Tetragonal Co3Au3PdZn from first principles

This crystal was derived from Co3Pt3PdZn (P4mm; itself made from CoPt by substitution) by replacing Pt by Au.

Method
We optimised the atoms and lattice with plane-wave PBEsol in VASP, keeping the symmetry. For comparison we relaxed it with the machine-learned potential MACE-MPA-0.

Computing times, on virtual CPUs of a shared server
Method | k-points | One run
PBEsol (VASP) | 13×13×3 | 2.1 min on 6 CPUs
MACE-MPA-0 | n/a | under 1 s on 1 CPU
One run is the wall time to compute the 8-atom cell from scratch, at fixed geometry with those k-points, plus any analysis of its bands, orbitals and charges, which differs between methods.

A machine-learned potential finds that this structure, once disturbed, distorts and gains at least 29 meV per atom. The density of states is a broadened average over interpolated bands, and can be 20% or more from the value at the Fermi level itself. The spins were started parallel, and another order may lie lower.

Structure
The crystal is tetragonal (P4mm). Its primitive cell in JSON:
{"lattice_angstrom": [[2.7474, 0.0, 0.0], [0.0, 2.7474, 0.0], [0.0, 0.0, 14.6981]], "species": ["Co", "Co", "Co", "Zn", "Pd", "Au", "Au", "Au"], "fractional": [[0.0, 0.0, 0.0028], [0.0, 0.0, 0.2524], [0.0, 0.0, 0.5036], [0.0, 0.0, 0.7405], [0.5, 0.5, 0.6199], [0.5, 0.5, 0.1274], [0.5, 0.5, 0.3775], [0.5, 0.5, 0.876]]}

Properties
Property | PBEsol | MACE-MPA-0
Formation energy (eV/atom) | 0.087 | 0.098
Spin moment per atom (μB) | 0.68 | n/a
Volume per atom (Å³) | 13.87 | 14.64
Bulk modulus (GPa) | n/a | 153
Density of states at E_F (states/eV per atom) | 1.04 | n/a

It has no band gap in PBEsol, and the states at the Fermi level are mainly Co d.

Stability
At 0 K, MACE-MPA-0 finds it unstable, with imaginary vibration in a supercell of 32 atoms (down to 73i cm⁻¹). In PBEsol it is unstable against its elements.